SnSi3C2Ge2 (P-4m2)

The starting structure is that of SiGe (F-43m), with 1/4 of the Si replaced by Sn and 1/2 of the Ge replaced by C in one ordered arrangement.

The geometry is from r2SCAN (VASP, 520 eV cutoff) under symmetry constraints. Single-point runs followed with RPA@r2SCAN (VASP). Values from PBEsol (VASP) follow a separate relaxation.

Computing times, on virtual CPUs of a shared Intel Xeon server
Method | k-points | One run
r2SCAN (VASP) | 11×11×3 | not given
r2SCAN (GPAW) | 11×11×3 | 3.5 min on 4 CPUs
PBEsol (VASP) | 11×11×3 | not given
mTASK (VASP) | 11×11×3 | not given
HSE06 (VASP) | 12×12×4 | not given
RPA@r2SCAN (VASP) | n/a | not given
One run is the wall time to compute the 8-atom cell from scratch, at fixed geometry with those k-points, plus any analysis of its bands, orbitals and charges, which differs between methods. HSE06 (VASP) takes its exact exchange from every second k-point along each axis. The RPA's time for a cell covers about twenty starts of its program, on the primitive cell and several k-meshes, which count as one run.

A machine-learned potential finds that this structure, once disturbed, distorts and gains at least 34 meV per atom. The formation energy's elemental references include diamond-cubic C. The RPA's numerical error is about 5 meV per atom in a crystal with a clear gap and 15 in one without, or at times three times that, so it doesn't resolve smaller differences. The density of states is a broadened average over interpolated bands, and can be 20% or more from the value at the Fermi level itself.

Property | r2SCAN | PBEsol | RPA@r2SCAN
Formation energy (eV/atom) | 0.121 | 0.077 | 0.143
Volume per atom (Å³) | 16.36 | 16.13 | n/a
Density of states at E_F (states/eV per atom) | 0.16 | 0.18 | n/a

It has no band gap in r2SCAN. It has none in HSE06 either.

At 0 K, the machine-learned potential PET-MAD-S 1.6 finds a vibration that is very soft or unstable. In r2SCAN it is unstable against its elements.

The crystal is tetragonal (P-4m2). Its primitive cell in JSON:
{"lattice_angstrom": [[3.0939, 0.0, 0.0], [0.0, 3.0939, 0.0], [0.0, 0.0, 13.6759]], "species": ["C", "C", "Si", "Si", "Si", "Ge", "Ge", "Sn"], "fractional": [[0.0, 0.5, 0.4208], [0.5, 0.0, 0.5792], [0.0, 0.0, 0.6583], [0.0, 0.0, 0.3417], [0.5, 0.5, 0.5], [0.0, 0.5, 0.796], [0.5, 0.0, 0.204], [0.5, 0.5, 0.0]]}